Relaxed structures: BiSb3Te4Se2

One point defect at a time was put into a sheet of BiSb3Te4Se2: Sb-on-Se antisite (site 2 of 2); Sb vacancy (next to 3 Se and 3 Te). The perfect cell has 20 atoms. Its lattice was held, and the atoms relaxed.

A neutral Sb-on-Se antisite (site 2 of 2) in a sheet of BiSb3Te4Se2, 20-atom cell, spin-polarized, relaxed in PBE (VASP):
20
Lattice="4.2567 7.3729 0 -8.5217 0.0047 0 0 0 19.9607" pbc="T T F"
Sb -4.268 2.464 6.058
Se 0.005 2.425 6.346
Se 2.159 6.156 6.346
Se -2.151 6.157 6.37
Sb -2.104 1.215 7.698
Sb -6.394 1.225 7.764
Sb -4.258 4.925 7.764
Sb -0.013 4.923 7.866
Te -2.121 3.673 9.785
Te 2.114 3.695 9.823
Te 0.016 7.373 9.785
Te -0.025 0.015 9.928
Sb 0.005 2.457 11.894
Bi -2.131 6.146 11.879
Sb 2.132 6.14 11.894
Bi -4.28 2.471 11.964
Te -2.076 1.199 13.67
Te -6.462 1.267 13.698
Te 0.054 4.884 13.684
Te -4.328 4.963 13.698

A neutral Sb vacancy (next to 3 Se and 3 Te) in a sheet of BiSb3Te4Se2, 20-atom cell, spin-polarized, relaxed in PBE (VASP):
19
Lattice="4.2567 7.3729 0 -8.5217 0.0047 0 0 0 19.9607" pbc="T T F"
Se -4.223 2.53 6.316
Se -0.136 2.536 6.294
Se -2.175 6.079 6.316
Se 2.156 6.128 6.274
Sb -4.18 4.871 7.545
Sb -2.162 1.421 7.574
Sb -0.184 4.848 7.574
Te -2.093 3.666 9.873
Te -8.49 0.048 10.014
Te -6.415 3.642 10.014
Te 0.038 7.351 9.974
Sb 2.152 6.131 11.75
Sb 0.038 2.436 11.877
Bi -4.273 2.438 11.957
Bi -2.119 6.169 11.957
Te -2.03 1.108 13.658
Te 0.154 4.89 13.658
Te -4.373 4.982 13.708
Te -6.47 1.278 13.753
